Relaxed structures: MnFe3

Films of MnFe3 with (100) faces were cut to different thicknesses. Each has the bulk's composition, and bare surfaces. The in-plane lattice was held at the bulk's, and all atoms relaxed.

The (100) surface of MnFe3 (I4/mmm), 3.4 Å film, spin-polarized, relaxed in PBEsol:
8
Lattice="3.4307 0 0 0 6.9924 0 0 0 14.7154" pbc="T T F"
Mn 1.715 3.496 6.162
Fe 0 1.579 6.512
Fe 0 5.413 6.512
Fe 1.715 0 6.596
Fe 0 3.496 8.119
Fe 1.715 1.917 8.204
Fe 1.715 5.075 8.204
Mn 0 0 8.554

The (100) surface of MnFe3 (I4/mmm), 5.1 Å film, spin-polarized, relaxed in PBEsol (doubtful):
12
Lattice="3.4307 0 0 0 6.9924 0 0 0 16.4307" pbc="T T F"
Mn 1.715 3.496 6.238
Fe 1.715 0 6.435
Fe 0 1.646 6.412
Fe 0 5.346 6.412
Mn 0 0 8.215
Fe 1.715 1.777 8.215
Fe 0 3.496 8.215
Fe 1.715 5.215 8.215
Fe 1.715 0 9.995
Fe 0 1.646 10.019
Fe 0 5.346 10.019
Mn 1.715 3.496 10.193

The (100) surface of MnFe3 (I4/mmm), 6.9 Å film, spin-polarized, relaxed in PBEsol (doubtful):
16
Lattice="3.4307 0 0 0 6.9924 0 0 0 18.1461" pbc="T T F"
Mn 1.715 3.496 6.402
Fe 1.715 0 6.467
Fe 0 1.668 6.524
Fe 0 5.324 6.524
Fe 1.715 1.728 8.249
Fe 0 3.496 8.242
Fe 1.715 5.264 8.249
Mn 0 0 8.304
Mn 1.715 3.496 9.842
Fe 1.715 0 9.904
Fe 0 1.768 9.897
Fe 0 5.224 9.897
Fe 1.715 1.828 11.622
Fe 1.715 5.165 11.622
Mn 0 0 11.744
Fe 0 3.496 11.679
